Computed properties of Sb4O4SeS (Pm)

This crystal was built from Sb2O2S (P21/m) by replacing 50% of the S by Se in an ordered pattern.

We optimised the atoms and lattice with plane-wave r2SCAN+D3(BJ) in our DFT code, keeping the symmetry. For comparison we relaxed it with the hybrid HSE06+D3(BJ) (our DFT code).

Computing times, on virtual CPUs of a shared AMD EPYC server
Method | k-points | One run
r2SCAN+D3(BJ) (our DFT code) | 5×7×3 | 91 s on 1 CPU
r2SCAN+D3(BJ) (VASP) | 5×7×3 | not given
SCAN+rVV10 (VASP) | 5×7×3 | not given
r2SCAN+D4 (our DFT code) | 5×7×3 | 56 s on 1 CPU
DD-RSH-CAM (VASP) | 3×4×2 | not given
HSE06+D3(BJ) (our DFT code) | 3×5×2 | 96 s on 1 CPU
HSE06+D3(BJ) (VASP) | 3×5×2 | not given
One run is the wall time to compute the 10-atom cell from scratch, at fixed geometry with those k-points, plus any analysis of its bands, orbitals and charges, which differs between methods. One run of DD-RSH-CAM (VASP) leaves out the run for its permittivity. Semilocal runs correct the energies, forces and stresses of HSE06+D3(BJ) (our DFT code) and HSE06+D3(BJ) (VASP) for a coarse k-mesh, and a single run's time leaves them out.

A machine-learned potential finds that this structure, once disturbed, distorts and gains at least 9 meV per atom. Spin-orbit coupling is left out of the properties listed below, though the crystal holds Sb. The formation energy's elemental references include the S8 molecule. HSE06+D3(BJ) (our DFT code): In tests on layered crystals, this functional made a layer's own lattice about 1% too small, and put the layers about 3% too close. The HSE06+D3(BJ) k-mesh is coarse, which can put its gap about 0.05 eV off.

Band gap (eV): r2SCAN+D3(BJ) gives 2.12, HSE06+D3(BJ) gives 2.57
Formation energy (eV/atom): r2SCAN+D3(BJ) gives −0.937, HSE06+D3(BJ) gives −0.832
Volume per atom (Å³): r2SCAN+D3(BJ) gives 22.07, HSE06+D3(BJ) gives 20.23
Harmonic-mean electron mass (m_e): r2SCAN+D3(BJ) gives 0.754, HSE06+D3(BJ) gives 0.679

In r2SCAN+D3(BJ) the gap is indirect; the conduction edge is mainly Sb p and Se p. Local-orbital LDA in the program CP2K disagrees on the harmonic-mean electron mass, giving 0.403 m_e. rVV10 in our DFT code disagrees on the harmonic-mean electron mass, giving 0.474 m_e.

At 0 K, r2SCAN+D3(BJ) finds it unstable, with imaginary vibration at the zone centre (down to 105i cm⁻¹).

{"space_group": "Pm (No. 6)", "abc_angstrom": [5.647, 3.507, 11.183], "angles": [90, 94.93, 90], "sites": [["O", "1b", 0.1208, 0.5, 0.9365], ["O", "1a", 0.9025, 0, 0.0698], ["O", "1b", 0.2401, 0.5, 0.178], ["O", "1a", 0.7801, 0, 0.8278], ["Se", "1b", 0.7089, 0.5, 0.5742], ["S", "1a", 0.238, 0, 0.418], ["Sb", "1b", 0.0123, 0.5, 0.3066], ["Sb", "1a", 0.9739, 0, 0.6846], ["Sb", "1b", 0.7725, 0.5, 0.9497], ["Sb", "1a", 0.2509, 0, 0.0549]]}